Relaxed structures: Ga3Al2As3Sb2

In Ga3Al2As3Sb2, every As atom was replaced by N or P. Each began in the structure of Ga3Al2As3Sb2, and the atoms and the lattice relaxed within its symmetry.

Ga3Al2P3Sb2 (R3m), held on the lattice of Ga3Al2As3Sb2, relaxed in PBEsol (VASP):
{"group": "R3m", "cell": {"a": 4.145, "c": 50.876}, "sites": [["Al", "3a", 0, 0, 0.4051], ["Al", "3a", 0, 0, 0.9971], ["Ga", "3a", 0, 0, 0.195], ["Ga", "3a", 0, 0, 0.602], ["Ga", "3a", 0, 0, 0.8002], ["P", "3a", 0, 0, 0.148], ["P", "3a", 0, 0, 0.7526], ["P", "3a", 0, 0, 0.9498], ["Sb", "3a", 0, 0, 0.3516], ["Sb", "3a", 0, 0, 0.5488]]}
